Relaxed structures: Sr4PSe2

In Sr4PSe2, one P atom in 4 was replaced by C or Sb. All runs used one cell of 28 atoms, in which the atoms and the lattice relaxed.

Sr4PSe2 (P21/m), relaxed in r2SCAN:
{"group": "P2_1/m", "cell": {"a": 4.345, "b": 14.664, "c": 7.511, "beta": 106.81}, "sites": [["P", "2e", 0.1151, 0.75, 0.2301], ["Se", "4f", 0.365, 0.5603, 0.7301], ["Sr", "2a", 0, 0, 0], ["Sr", "2e", 0.4642, 0.75, 0.9284], ["Sr", "4f", 0.2777, 0.1294, 0.5554]]}

Sr4PSe2 (P21/m), relaxed in PBEsol:
{"group": "P2_1/m", "cell": {"a": 4.284, "b": 14.449, "c": 7.415, "beta": 106.79}, "sites": [["P", "2e", 0.1147, 0.75, 0.2294], ["Se", "4f", 0.3641, 0.5624, 0.7283], ["Sr", "2a", 0, 0, 0], ["Sr", "2e", 0.4652, 0.75, 0.9304], ["Sr", "4f", 0.2791, 0.1286, 0.5582]]}

Sr4PSe2 (P21/m), relaxed in HSE06:
{"group": "P2_1/m", "cell": {"a": 4.333, "b": 14.717, "c": 7.516, "beta": 106.75}, "sites": [["P", "2e", 0.1156, 0.25, 0.2313], ["Se", "4f", 0.3654, 0.0597, 0.7306], ["Sr", "2a", 0, 0, 0], ["Sr", "2e", 0.4645, 0.25, 0.9291], ["Sr", "4f", 0.2777, 0.6295, 0.5555]]}

C substituting for P in Sr4PSe2 (P21/m), 1 in 4, relaxed in r2SCAN:
28
Lattice="-2.1468 7.1792 0 8.5894 0.0006 0 -4.2947 -0.0003 -14.6005" pbc="T T T"
Sr 0.041 0.158 -14.106
Se -4.269 5.285 -13.675
Se -0.012 5.183 -13.548
Sr -2.35 3.085 -12.665
Sr 2.352 3.133 -12.64
P 0.012 1.481 -10.95
C 4.345 1.864 -10.95
Sr -4.626 6.918 -10.95
Sr 0.375 6.936 -10.95
Sr 2.352 3.133 -9.261
Sr -2.35 3.085 -9.236
Se -0.012 5.183 -8.353
Se 4.32 5.285 -8.226
Sr 0.041 0.158 -7.795
Sr 2.111 6.988 -6.992
Se -2.145 1.873 -6.463
Se 2.135 1.921 -6.454
Sr -0.061 3.967 -5.495
Sr 4.346 3.978 -5.41
P 2.121 5.548 -3.95
Sr 2.124 0.539 -3.655
Sr 6.419 0.539 -3.645
P -2.174 5.548 -3.35
Sr 0.051 3.978 -1.89
Sr 4.233 3.967 -1.805
Se 2.15 1.873 -0.837
Se 6.43 1.921 -0.847
Sr 6.406 6.989 -0.308

C substituting for P in Sr4PSe2 (P21/m), 1 in 4, relaxed in PBEsol:
28
Lattice="-2.1143 7.0962 0 8.4662 0.0026 0 -4.2331 -0.0013 -14.3829" pbc="T T T"
Sr 0.04 0.138 -13.946
Se -4.215 5.213 -13.455
Se -0.001 5.11 -13.335
Sr -2.3 3.047 -12.475
Sr 2.31 3.071 -12.462
P 0.012 1.493 -10.787
C 4.273 1.827 -10.787
Sr -4.541 6.842 -10.787
Sr 0.343 6.854 -10.787
Sr -2.3 3.047 -9.099
Sr 2.31 3.071 -9.112
Se -0.001 5.11 -8.24
Se 4.252 5.216 -8.119
Sr 0.04 0.138 -7.629
Sr 2.082 6.929 -6.93
Se -2.115 1.863 -6.337
Se 2.106 1.915 -6.315
Sr -0.062 3.948 -5.418
Sr 4.286 3.953 -5.34
P 2.095 5.476 -3.85
Sr 2.095 0.51 -3.596
Sr 6.328 0.511 -3.595
P -2.138 5.475 -3.341
Sr 0.053 3.951 -1.851
Sr 4.171 3.949 -1.774
Se 2.118 1.864 -0.854
Se 6.339 1.916 -0.876
Sr 6.315 6.931 -0.261

C substituting for P in Sr4PSe2 (P21/m), 1 in 4, relaxed in HSE06:
28
Lattice="-2.1429 7.1881 0 8.5727 0.0003 0 -4.2864 -0.0001 -14.6376" pbc="T T T"
Sr 0.044 0.161 -14.132
Se -4.255 5.292 -13.713
Se -0.016 5.191 -13.582
Sr -2.351 3.083 -12.701
Sr 2.356 3.137 -12.671
P 0.012 1.49 -10.978
C 4.334 1.871 -10.978
Sr -4.617 6.941 -10.978
Sr 0.376 6.96 -10.978
Sr -2.351 3.083 -9.256
Sr 2.356 3.137 -9.285
Se -0.016 5.191 -8.374
Se 4.318 5.292 -8.243
Sr 0.044 0.161 -7.825
Sr 2.106 6.992 -7.015
Se -2.141 1.868 -6.485
Se 2.131 1.917 -6.478
Sr -0.06 3.97 -5.512
Sr 4.334 3.984 -5.422
P 2.113 5.557 -3.982
Sr 2.117 0.534 -3.665
Sr 6.404 0.534 -3.654
P -2.173 5.557 -3.336
Sr 0.048 3.984 -1.896
Sr 4.227 3.97 -1.806
Se 2.146 1.868 -0.834
Se 6.418 1.917 -0.841
Sr 6.392 6.992 -0.304

Sb substituting for P in Sr4PSe2 (P21/m), 1 in 4, relaxed in r2SCAN:
28
Lattice="-2.2016 7.1956 0 8.8073 0.0003 0 -4.4037 -0.0001 -14.7972" pbc="T T T"
Sr 4.427 0.137 -14.48
Se 0.008 5.308 -13.972
Se -4.412 5.248 -13.936
Sr -2.088 3.257 -12.926
Sr 2.098 3.253 -12.949
Sb 4.407 1.545 -11.098
P 0.015 1.781 -11.098
Sr -4.142 6.561 -11.098
Sr -0.256 6.599 -11.098
Sr -2.088 3.257 -9.27
Sr 2.098 3.253 -9.247
Se 4.395 5.248 -8.26
Se 0.008 5.308 -8.224
Sr 4.427 0.137 -7.716
Sr -2.225 7.058 -7.037
Se -2.21 1.937 -6.5
Se 2.206 1.918 -6.507
Sr 0.038 3.975 -5.466
Sr 4.368 3.959 -5.499
P -2.212 5.557 -3.952
Sr 2.192 0.522 -3.695
Sr 6.596 0.522 -3.704
P 2.192 5.557 -3.446
Sr -0.036 3.959 -1.899
Sr 4.442 3.975 -1.933
Se 2.194 1.937 -0.898
Se 6.61 1.918 -0.891
Sr 2.179 7.058 -0.362

Sb substituting for P in Sr4PSe2 (P21/m), 1 in 4, relaxed in PBEsol:
28
Lattice="-2.1716 7.0962 0 8.6915 0.0015 0 -4.3457 -0.0007 -14.5604" pbc="T T T"
Sr 4.369 0.118 -14.311
Se -4.347 5.162 -13.69
Se 0.005 5.226 -13.728
Sr -2.066 3.189 -12.735
Sr 2.077 3.198 -12.746
Sb 4.352 1.533 -10.92
P 0.009 1.735 -10.92
Sr -4.109 6.471 -10.92
Sr -0.23 6.507 -10.92
Sr -2.066 3.189 -9.105
Sr 2.077 3.198 -9.095
Se 4.344 5.164 -8.151
Se 0.005 5.226 -8.113
Sr 4.369 0.118 -7.529
Sr -2.195 6.99 -6.991
Se -2.178 1.929 -6.355
Se 2.175 1.906 -6.373
Sr 0.039 3.941 -5.383
Sr 4.308 3.929 -5.416
P -2.181 5.473 -3.843
Sr 2.164 0.492 -3.64
Sr 6.51 0.493 -3.64
P 2.165 5.474 -3.437
Sr -0.038 3.928 -1.864
Sr 4.385 3.942 -1.897
Se 2.168 1.93 -0.925
Se 6.521 1.907 -0.907
Sr 2.15 6.991 -0.289

Sb substituting for P in Sr4PSe2 (P21/m), 1 in 4, relaxed in HSE06:
28
Lattice="-2.1988 7.2033 0 8.7926 -0.0009 0 -4.3963 0.0004 -14.8475" pbc="T T T"
Sr 4.422 0.146 -14.51
Se -4.419 5.255 -13.988
Se 0.019 5.316 -14.028
Sr 2.09 3.247 -13
Sr -2.08 3.273 -12.961
Sb 4.399 1.541 -11.136
P 0.021 1.807 -11.136
Sr -4.116 6.579 -11.136
Sr -0.272 6.611 -11.136
Sr 2.09 3.247 -9.272
Sr -2.08 3.273 -9.311
Se 4.374 5.254 -8.284
Se 0.019 5.316 -8.244
Sr 4.422 0.146 -7.761
Sr -2.224 7.053 -7.055
Se -2.204 1.934 -6.537
Se 2.201 1.909 -6.536
Sr 0.036 3.978 -5.484
Sr 4.362 3.958 -5.523
P -2.212 5.563 -3.993
Sr 2.185 0.52 -3.704
Sr 6.581 0.52 -3.72
P 2.185 5.563 -3.431
Sr -0.034 3.959 -1.901
Sr 4.432 3.978 -1.939
Se 2.192 1.933 -0.886
Se 6.597 1.909 -0.888
Sr 2.172 7.053 -0.369
